Relaxed structures: Fe2RuPb

Films of Fe2RuPb with (110) faces were cut to different thicknesses. Each has the bulk's composition, and bare surfaces. The in-plane lattice was held at the bulk's, and all atoms relaxed.

The (110) surface of Fe2RuPb (Fm-3m), 4.3 Å film, spin-polarized, relaxed in PBEsol (Quantum ESPRESSO):
8
Lattice="4.3447 0 0 0 6.1443 0 0 0 15.1714" pbc="T T F"
Pb 2.172 0 5.893
Fe 0 1.845 6.675
Fe 0 4.299 6.675
Ru 2.172 3.072 6.945
Ru 0 0 8.227
Fe 2.172 1.227 8.497
Fe 2.172 4.917 8.497
Pb 0 3.072 9.278

The (110) surface of Fe2RuPb (Fm-3m), 6.5 Å film, spin-polarized, relaxed in PBEsol (Quantum ESPRESSO):
12
Lattice="4.3447 0 0 0 6.1443 0 0 0 17.3428" pbc="T T F"
Pb 2.172 0 5.989
Fe 0 1.591 6.523
Fe 0 4.553 6.523
Ru 2.172 3.072 6.825
Ru 0 0 8.671
Fe 2.172 1.294 8.671
Pb 0 3.072 8.671
Fe 2.172 4.851 8.671
Ru 2.172 3.072 10.518
Fe 0 1.591 10.82
Fe 0 4.553 10.82
Pb 2.172 0 11.354

The (110) surface of Fe2RuPb (Fm-3m), 8.7 Å film, spin-polarized, relaxed in PBEsol (Quantum ESPRESSO):
16
Lattice="4.3447 0 0 0 6.1443 0 0 0 19.5142" pbc="T T F"
Pb 2.172 0 5.805
Ru 2.172 3.072 6.193
Fe 0 1.865 6.768
Fe 0 4.28 6.768
Fe 2.172 1.657 8.129
Fe 2.172 4.488 8.129
Ru 0 0 8.465
Pb 0 3.072 9.247
Pb 2.172 0 10.267
Ru 2.172 3.072 11.05
Fe 0 1.415 11.385
Fe 0 4.729 11.385
Fe 2.172 1.207 12.746
Fe 2.172 4.937 12.746
Ru 0 0 13.321
Pb 0 3.072 13.71
